Relaxed structures: Ta3Nb2N5

The amount of S in Ta3Nb2N5 was varied, by putting it in place of one N atom (site 2 of 5) in cells of 20 and 10 atoms. In each cell the atoms and the lattice relaxed.

S substituting for N (site 2 of 5) in Ta3Nb2N5 (Amm2), 10% S, relaxed in r2SCAN:
20
Lattice="2.9166 -2.9786 0.0001 -2.9166 -2.9786 0.0001 0 1.4896 -12.9964" pbc="T T T"
Ta -1.457 -1.489 -12.921
Ta 1.457 -1.489 -12.921
N 0 -4.468 -11.264
N 0 -1.489 -11.264
Nb -1.458 -2.978 -10.4
Nb 1.458 -2.978 -10.4
N 0 -2.978 -8.678
N 0 0 -8.681
Ta -1.458 -1.489 -7.855
Ta 1.458 -1.489 -7.855
N 0 -4.489 -6.182
N 0 -1.468 -6.182
Nb -1.407 -2.979 -5.334
Nb 1.407 -2.979 -5.334
S 0 0 -3.53
N 0 -2.978 -3.353
Ta -1.458 -1.489 -2.46
Ta 1.458 -1.489 -2.46
N 0 -4.456 -0.777
N 0 -1.501 -0.777

S substituting for N (site 2 of 5) in Ta3Nb2N5 (Amm2), 10% S, relaxed in PBEsol:
20
Lattice="2.8998 -2.9631 0 -2.8998 -2.9631 0 0 1.4816 -12.9263" pbc="T T T"
Ta -1.449 -1.481 -12.852
Ta 1.449 -1.481 -12.852
N 0 -4.445 -11.197
N 0 -1.481 -11.198
Nb -1.449 -2.963 -10.343
Nb 1.449 -2.963 -10.343
N 0 -2.963 -8.634
N 0 0 -8.638
Ta -1.45 -1.482 -7.812
Ta 1.45 -1.482 -7.812
N 0 -4.469 -6.143
N 0 -1.458 -6.143
Nb -1.397 -2.963 -5.302
Nb 1.397 -2.963 -5.302
S 0 0 -3.518
N 0 -2.963 -3.345
Ta -1.45 -1.481 -2.45
Ta 1.45 -1.481 -2.45
N 0 -4.432 -0.773
N 0 -1.494 -0.773

S substituting for N (site 2 of 5) in Ta3Nb2N5 (Amm2), 20% S, relaxed in r2SCAN:
10
Lattice="-2.9246 0 0 0 -2.9882 0 0 1.4941 13.4782" pbc="T T T"
Ta -1.462 0 0.191
N 0 0 1.851
Nb -1.462 -1.494 2.71
N 0 -1.494 4.429
Ta -1.462 0 5.251
N 0 0 6.922
Nb -1.462 -1.494 7.748
S 0 -1.494 9.828
Ta -1.462 0 11.149
N 0 0 12.819

S substituting for N (site 2 of 5) in Ta3Nb2N5 (Amm2), 20% S, relaxed in PBEsol:
10
Lattice="-2.9042 0 0 0 -2.9709 0 0 1.4855 13.4031" pbc="T T T"
Ta -1.452 0 0.188
N 0 0 1.847
Nb -1.452 -1.485 2.697
N 0 -1.485 4.402
Ta -1.452 0 5.224
N 0 0 6.891
Nb -1.452 -1.485 7.712
S 0 -1.485 9.763
Ta -1.452 0 11.078
N 0 0 12.746
